Relaxed structures: KSeO4

A uniaxial stress strained KSeO4 along [100]. Positive strain is tensile. The atoms and the rest of the lattice relaxed, so that the only stress is the imposed one.

KSeO4 (P-1), relaxed in HSE06 (VASP):
{"group": "P-1", "cell": {"a": 5.398, "b": 6.262, "c": 6.959, "alpha": 105.71, "beta": 102.38, "gamma": 94.7}, "sites": [["K", "2i", 0.0486, 0.313, 0.2127], ["O", "2i", 0.2356, 0.3575, 0.6186], ["O", "2i", 0.2403, 0.1004, 0.8807], ["O", "2i", 0.3183, 0.6536, 0.1221], ["O", "2i", 0.4385, 0.9656, 0.5717], ["Se", "2i", 0.3961, 0.2195, 0.7548]]}

KSeO4 (P-1), +0.75% uniaxial strain along [100], relaxed in HSE06 (VASP):
{"group": "P-1", "cell": {"a": 5.439, "b": 6.248, "c": 6.942, "alpha": 105.67, "beta": 102.41, "gamma": 94.77}, "sites": [["K", "2i", 0.0473, 0.3135, 0.2122], ["O", "2i", 0.2366, 0.3578, 0.6185], ["O", "2i", 0.2415, 0.1004, 0.8812], ["O", "2i", 0.3199, 0.6533, 0.1221], ["O", "2i", 0.4381, 0.9653, 0.5714], ["Se", "2i", 0.3962, 0.2197, 0.7549]]}

KSeO4 (P-1), +0.75% uniaxial strain along [100], relaxed in PBEsol (VASP):
{"group": "P-1", "cell": {"a": 5.344, "b": 6.077, "c": 6.995, "alpha": 105.6, "beta": 103.67, "gamma": 93.08}, "sites": [["K", "2i", 0.0714, 0.3083, 0.2196], ["O", "2i", 0.2345, 0.3737, 0.6255], ["O", "2i", 0.2415, 0.0946, 0.8836], ["O", "2i", 0.3077, 0.6487, 0.1087], ["O", "2i", 0.4442, 0.9603, 0.5735], ["Se", "2i", 0.3994, 0.2244, 0.7631]]}

KSeO4 (P-1), +0.75% uniaxial strain along [100], relaxed in r2SCAN (VASP):
{"group": "P-1", "cell": {"a": 5.287, "b": 5.938, "c": 7.11, "alpha": 106.58, "beta": 105.33, "gamma": 91.73}, "sites": [["K", "2i", 0.0985, 0.3088, 0.2237], ["O", "2i", 0.2356, 0.0875, 0.871], ["O", "2i", 0.2363, 0.382, 0.6309], ["O", "2i", 0.3043, 0.6593, 0.1049], ["O", "2i", 0.4393, 0.9552, 0.5672], ["Se", "2i", 0.3977, 0.2209, 0.7617]]}

KSeO4 (P-1), +1.5% uniaxial strain along [100], relaxed in HSE06 (VASP):
{"group": "P-1", "cell": {"a": 5.479, "b": 6.234, "c": 6.924, "alpha": 105.62, "beta": 102.4, "gamma": 94.85}, "sites": [["K", "2i", 0.0461, 0.314, 0.2117], ["O", "2i", 0.2381, 0.3585, 0.6183], ["O", "2i", 0.2424, 0.1006, 0.8816], ["O", "2i", 0.3213, 0.653, 0.122], ["O", "2i", 0.4376, 0.9651, 0.5711], ["Se", "2i", 0.3965, 0.22, 0.755]]}

KSeO4 (P-1), +1.5% uniaxial strain along [100], relaxed in PBEsol (VASP):
{"group": "P-1", "cell": {"a": 5.383, "b": 6.066, "c": 6.976, "alpha": 105.53, "beta": 103.64, "gamma": 93.17}, "sites": [["K", "2i", 0.0691, 0.3089, 0.2189], ["O", "2i", 0.2353, 0.3737, 0.6252], ["O", "2i", 0.2428, 0.0947, 0.8844], ["O", "2i", 0.3095, 0.6482, 0.109], ["O", "2i", 0.444, 0.9601, 0.5734], ["Se", "2i", 0.3996, 0.2245, 0.7631]]}

KSeO4 (P-1), +1.5% uniaxial strain along [100], relaxed in r2SCAN (VASP):
{"group": "P-1", "cell": {"a": 5.326, "b": 5.917, "c": 7.095, "alpha": 106.44, "beta": 105.3, "gamma": 91.7}, "sites": [["K", "2i", 0.0963, 0.3087, 0.2231], ["O", "2i", 0.2373, 0.0879, 0.8718], ["O", "2i", 0.2377, 0.3831, 0.6309], ["O", "2i", 0.3057, 0.6594, 0.1053], ["O", "2i", 0.4396, 0.955, 0.5672], ["Se", "2i", 0.3983, 0.2212, 0.7619]]}

KSeO4 (P-1), +2.25% uniaxial strain along [100], relaxed in HSE06 (VASP):
{"group": "P-1", "cell": {"a": 5.52, "b": 6.22, "c": 6.907, "alpha": 105.57, "beta": 102.4, "gamma": 94.94}, "sites": [["K", "2i", 0.045, 0.3145, 0.2112], ["O", "2i", 0.2394, 0.359, 0.6183], ["O", "2i", 0.2434, 0.1006, 0.8821], ["O", "2i", 0.3228, 0.6527, 0.1218], ["O", "2i", 0.4373, 0.9649, 0.5708], ["Se", "2i", 0.3968, 0.2202, 0.7552]]}

KSeO4 (P-1), +2.25% uniaxial strain along [100], relaxed in PBEsol (VASP):
{"group": "P-1", "cell": {"a": 5.423, "b": 6.056, "c": 6.956, "alpha": 105.46, "beta": 103.6, "gamma": 93.27}, "sites": [["K", "2i", 0.0668, 0.3094, 0.2182], ["O", "2i", 0.2361, 0.3739, 0.625], ["O", "2i", 0.244, 0.0949, 0.8852], ["O", "2i", 0.3112, 0.6479, 0.1094], ["O", "2i", 0.4435, 0.9599, 0.5732], ["Se", "2i", 0.3996, 0.2247, 0.7631]]}

KSeO4 (P-1), +2.25% uniaxial strain along [100], relaxed in r2SCAN (VASP) (doubtful: it relaxed to a cell whose proportions differ from the given one's by over 8%):
{"group": "P-1", "cell": {"a": 5.365, "b": 5.899, "c": 7.077, "alpha": 106.29, "beta": 105.24, "gamma": 91.69}, "sites": [["K", "2i", 0.0938, 0.3085, 0.2225], ["O", "2i", 0.2392, 0.384, 0.6309], ["O", "2i", 0.2392, 0.0883, 0.8729], ["O", "2i", 0.3071, 0.6594, 0.1058], ["O", "2i", 0.4398, 0.9548, 0.5674], ["Se", "2i", 0.399, 0.2216, 0.7621]]}

KSeO4 (P-1), +2.25% uniaxial strain along [100], other dimensions held, relaxed in HSE06 (VASP):
{"group": "P-1", "cell": {"a": 5.519, "b": 6.251, "c": 6.973, "alpha": 105.62, "beta": 102.77, "gamma": 94.59}, "sites": [["K", "2i", 0.0463, 0.3142, 0.2101], ["O", "2i", 0.2382, 0.3582, 0.6173], ["O", "2i", 0.2432, 0.1004, 0.8781], ["O", "2i", 0.3232, 0.6546, 0.1236], ["O", "2i", 0.4375, 0.9653, 0.5701], ["Se", "2i", 0.3963, 0.2193, 0.753]]}

KSeO4 (P-1), +2.25% uniaxial strain along [100], other dimensions held, relaxed in PBEsol (VASP):
{"group": "P-1", "cell": {"a": 5.423, "b": 6.086, "c": 7.025, "alpha": 105.62, "beta": 104.02, "gamma": 93.03}, "sites": [["K", "2i", 0.0681, 0.3096, 0.217], ["O", "2i", 0.2344, 0.3728, 0.6238], ["O", "2i", 0.243, 0.0947, 0.8808], ["O", "2i", 0.312, 0.6492, 0.1107], ["O", "2i", 0.4432, 0.9602, 0.5721], ["Se", "2i", 0.3986, 0.2237, 0.7608]]}

KSeO4 (P-1), +2.25% uniaxial strain along [100], other dimensions held, relaxed in r2SCAN (VASP):
{"group": "P-1", "cell": {"a": 5.366, "b": 5.954, "c": 7.136, "alpha": 106.66, "beta": 105.66, "gamma": 91.78}, "sites": [["K", "2i", 0.0929, 0.3103, 0.2212], ["O", "2i", 0.2356, 0.3793, 0.6289], ["O", "2i", 0.2382, 0.0875, 0.8693], ["O", "2i", 0.3084, 0.6585, 0.1064], ["O", "2i", 0.4398, 0.9552, 0.5664], ["Se", "2i", 0.3972, 0.2201, 0.76]]}
